Relaxed structures: K2CdGeO4

In K2CdGeO4, every Cd atom was replaced by Mg, Ca or Zn. Each began in the structure of K2CdGeO4, and the atoms and the lattice relaxed within its symmetry.

K2CdGeO4 (I-4), relaxed in BEEF-vdW (VASP):
{"group": "I-4", "cell": {"a": 6.006, "c": 7.893}, "sites": [["Cd", "2b", 0, 0, 0.5], ["Ge", "2c", 0, 0.5, 0.25], ["K", "2a", 0, 0, 0], ["K", "2d", 0, 0.5, 0.75], ["O", "8g", 0.1475, 0.7057, 0.3708]]}

K2CdGeO4 (I-4), relaxed in BLYP+U (VASP) (doubtful: it relaxed to a cell whose proportions differ from the given one's by over 8%):
{"group": "I-4", "cell": {"a": 5.909, "c": 8.458}, "sites": [["Cd", "2b", 0, 0, 0.5], ["Ge", "2c", 0, 0.5, 0.25], ["K", "2a", 0, 0, 0], ["K", "2d", 0, 0.5, 0.75], ["O", "8g", 0.1511, 0.7115, 0.3654]]}

K2CdGeO4 (I-4), relaxed in r2SCAN+D3(BJ) (our DFT code):
{"group": "I-4", "cell": {"a": 5.928, "c": 7.396}, "sites": [["Cd", "2b", 0, 0, 0.5], ["Ge", "2c", 0, 0.5, 0.25], ["K", "2a", 0, 0, 0], ["K", "2d", 0, 0.5, 0.75], ["O", "8g", 0.1486, 0.7047, 0.3756]]}

K2CdGeO4 (I-4), relaxed in vdW-DF-C09 (SIESTA):
{"group": "I-4", "cell": {"a": 5.993, "c": 7.242}, "sites": [["Cd", "2b", 0, 0, 0.5], ["Ge", "2c", 0, 0.5, 0.25], ["K", "2a", 0, 0, 0], ["K", "2d", 0, 0.5, 0.75], ["O", "8g", 0.1555, 0.7058, 0.3779]]}

K2MgGeO4 (I-4), relaxed in PBEsol (our DFT code):
{"group": "I-4", "cell": {"a": 5.652, "c": 7.723}, "sites": [["Ge", "2c", 0, 0.5, 0.25], ["K", "2a", 0, 0, 0], ["K", "2d", 0, 0.5, 0.75], ["Mg", "2b", 0, 0, 0.5], ["O", "8g", 0.1293, 0.7294, 0.3741]]}

K2MgGeO4 (I-4), relaxed in BEEF-vdW (VASP):
{"group": "I-4", "cell": {"a": 5.743, "c": 7.931}, "sites": [["Ge", "2c", 0, 0.5, 0.25], ["K", "2a", 0, 0, 0], ["K", "2d", 0, 0.5, 0.75], ["Mg", "2b", 0, 0, 0.5], ["O", "8g", 0.1218, 0.7305, 0.3732]]}

K2MgGeO4 (I-4), relaxed in BLYP+U (VASP):
{"group": "I-4", "cell": {"a": 5.734, "c": 8.122}, "sites": [["Ge", "2c", 0, 0.5, 0.25], ["K", "2a", 0, 0, 0], ["K", "2d", 0, 0.5, 0.75], ["Mg", "2b", 0, 0, 0.5], ["O", "8g", 0.1243, 0.7329, 0.3729]]}

K2MgGeO4 (I-4), relaxed in r2SCAN+D3(BJ) (our DFT code):
{"group": "I-4", "cell": {"a": 5.657, "c": 7.578}, "sites": [["Ge", "2c", 0, 0.5, 0.25], ["K", "2a", 0, 0, 0], ["K", "2d", 0, 0.5, 0.75], ["Mg", "2b", 0, 0, 0.5], ["O", "8g", 0.1271, 0.7291, 0.3749]]}

K2MgGeO4 (I-4), relaxed in vdW-DF-C09 (SIESTA):
{"group": "I-4", "cell": {"a": 5.741, "c": 7.42}, "sites": [["Ge", "2c", 0, 0.5, 0.25], ["K", "2a", 0, 0, 0], ["K", "2d", 0, 0.5, 0.75], ["Mg", "2b", 0, 0, 0.5], ["O", "8g", 0.1365, 0.7282, 0.3773]]}

K2CaGeO4 (I-4), relaxed in PBEsol (our DFT code):
{"group": "I-4", "cell": {"a": 5.839, "c": 8.172}, "sites": [["Ca", "2b", 0, 0, 0.5], ["Ge", "2c", 0, 0.5, 0.25], ["K", "2a", 0, 0, 0], ["K", "2d", 0, 0.5, 0.75], ["O", "8g", 0.1494, 0.7084, 0.3671]]}

K2CaGeO4 (I-4), relaxed in BEEF-vdW (VASP):
{"group": "I-4", "cell": {"a": 5.97, "c": 8.316}, "sites": [["Ca", "2b", 0, 0, 0.5], ["Ge", "2c", 0, 0.5, 0.25], ["K", "2a", 0, 0, 0], ["K", "2d", 0, 0.5, 0.75], ["O", "8g", 0.1442, 0.7075, 0.367]]}

K2CaGeO4 (I-4), relaxed in BLYP+U (VASP) (doubtful: it relaxed to a cell whose proportions differ from the given one's by over 8%):
{"group": "I-4", "cell": {"a": 5.891, "c": 8.788}, "sites": [["Ca", "2b", 0, 0, 0.5], ["Ge", "2c", 0, 0.5, 0.25], ["K", "2a", 0, 0, 0], ["K", "2d", 0, 0.5, 0.75], ["O", "8g", 0.1459, 0.7123, 0.3644]]}

K2CaGeO4 (I-4), relaxed in r2SCAN+D3(BJ) (our DFT code):
{"group": "I-4", "cell": {"a": 5.926, "c": 7.758}, "sites": [["Ca", "2b", 0, 0, 0.5], ["Ge", "2c", 0, 0.5, 0.25], ["K", "2a", 0, 0, 0], ["K", "2d", 0, 0.5, 0.75], ["O", "8g", 0.1488, 0.7039, 0.3709]]}

K2CaGeO4 (I-4), relaxed in vdW-DF-C09 (SIESTA):
{"group": "I-4", "cell": {"a": 5.993, "c": 7.554}, "sites": [["Ca", "2b", 0, 0, 0.5], ["Ge", "2c", 0, 0.5, 0.25], ["K", "2a", 0, 0, 0], ["K", "2d", 0, 0.5, 0.75], ["O", "8g", 0.1544, 0.7052, 0.3742]]}

K2ZnGeO4 (I-4), relaxed in PBEsol (our DFT code):
{"group": "I-4", "cell": {"a": 5.679, "c": 7.483}, "sites": [["Ge", "2c", 0, 0.5, 0.25], ["K", "2a", 0, 0, 0], ["K", "2d", 0, 0.5, 0.75], ["O", "8g", 0.1342, 0.7281, 0.3759], ["Zn", "2b", 0, 0, 0.5]]}

K2ZnGeO4 (I-4), relaxed in BEEF-vdW (VASP):
{"group": "I-4", "cell": {"a": 5.788, "c": 7.724}, "sites": [["Ge", "2c", 0, 0.5, 0.25], ["K", "2a", 0, 0, 0], ["K", "2d", 0, 0.5, 0.75], ["O", "8g", 0.1303, 0.7267, 0.3743], ["Zn", "2b", 0, 0, 0.5]]}

K2ZnGeO4 (I-4), relaxed in BLYP+U (VASP):
{"group": "I-4", "cell": {"a": 5.745, "c": 7.944}, "sites": [["Ge", "2c", 0, 0.5, 0.25], ["K", "2a", 0, 0, 0], ["K", "2d", 0, 0.5, 0.75], ["O", "8g", 0.1287, 0.7326, 0.3739], ["Zn", "2b", 0, 0, 0.5]]}

K2ZnGeO4 (I-4), relaxed in r2SCAN+D3(BJ) (our DFT code):
{"group": "I-4", "cell": {"a": 5.693, "c": 7.343}, "sites": [["Ge", "2c", 0, 0.5, 0.25], ["K", "2a", 0, 0, 0], ["K", "2d", 0, 0.5, 0.75], ["O", "8g", 0.1325, 0.7267, 0.3768], ["Zn", "2b", 0, 0, 0.5]]}

K2ZnGeO4 (I-4), relaxed in vdW-DF-C09 (SIESTA):
{"group": "I-4", "cell": {"a": 5.756, "c": 7.209}, "sites": [["Ge", "2c", 0, 0.5, 0.25], ["K", "2a", 0, 0, 0], ["K", "2d", 0, 0.5, 0.75], ["O", "8g", 0.1417, 0.7274, 0.3786], ["Zn", "2b", 0, 0, 0.5]]}

K2ZnGeO4 (I-4), held on the lattice of K2CdGeO4, relaxed in r2SCAN (our DFT code):
{"group": "I-4", "cell": {"a": 5.928, "c": 7.544}, "sites": [["Ge", "2c", 0, 0.5, 0.25], ["K", "2a", 0, 0, 0], ["K", "2d", 0, 0.5, 0.75], ["O", "8g", 0.1155, 0.7246, 0.3776], ["Zn", "2b", 0, 0, 0.5]]}

K2ZnGeO4 (I-4), held on the lattice of K2CdGeO4, relaxed in PBEsol (our DFT code):
{"group": "I-4", "cell": {"a": 5.876, "c": 7.661}, "sites": [["Ge", "2c", 0, 0.5, 0.25], ["K", "2a", 0, 0, 0], ["K", "2d", 0, 0.5, 0.75], ["O", "8g", 0.1201, 0.7263, 0.3764], ["Zn", "2b", 0, 0, 0.5]]}

K2ZnGeO4 (I-4), held on the lattice of K2CdGeO4, relaxed in BEEF-vdW (VASP):
{"group": "I-4", "cell": {"a": 6.006, "c": 7.896}, "sites": [["Ge", "2c", 0, 0.5, 0.25], ["K", "2a", 0, 0, 0], ["K", "2d", 0, 0.5, 0.75], ["O", "8g", 0.1164, 0.7249, 0.3746], ["Zn", "2b", 0, 0, 0.5]]}

K2ZnGeO4 (I-4), held on the lattice of K2CdGeO4, relaxed in BLYP+U (VASP) (doubtful: it relaxed to a cell whose proportions differ from the given one's by over 8%):
{"group": "I-4", "cell": {"a": 5.91, "c": 8.458}, "sites": [["Ge", "2c", 0, 0.5, 0.25], ["K", "2a", 0, 0, 0], ["K", "2d", 0, 0.5, 0.75], ["O", "8g", 0.1131, 0.7324, 0.3712], ["Zn", "2b", 0, 0, 0.5]]}

K2ZnGeO4 (I-4), held on the lattice of K2CdGeO4, relaxed in r2SCAN+D3(BJ) (our DFT code):
{"group": "I-4", "cell": {"a": 5.928, "c": 7.394}, "sites": [["Ge", "2c", 0, 0.5, 0.25], ["K", "2a", 0, 0, 0], ["K", "2d", 0, 0.5, 0.75], ["O", "8g", 0.1177, 0.7239, 0.3791], ["Zn", "2b", 0, 0, 0.5]]}

K2ZnGeO4 (I-4), held on the lattice of K2CdGeO4, relaxed in vdW-DF-C09 (SIESTA):
{"group": "I-4", "cell": {"a": 5.993, "c": 7.243}, "sites": [["Ge", "2c", 0, 0.5, 0.25], ["K", "2a", 0, 0, 0], ["K", "2d", 0, 0.5, 0.75], ["O", "8g", 0.1285, 0.724, 0.3818], ["Zn", "2b", 0, 0, 0.5]]}
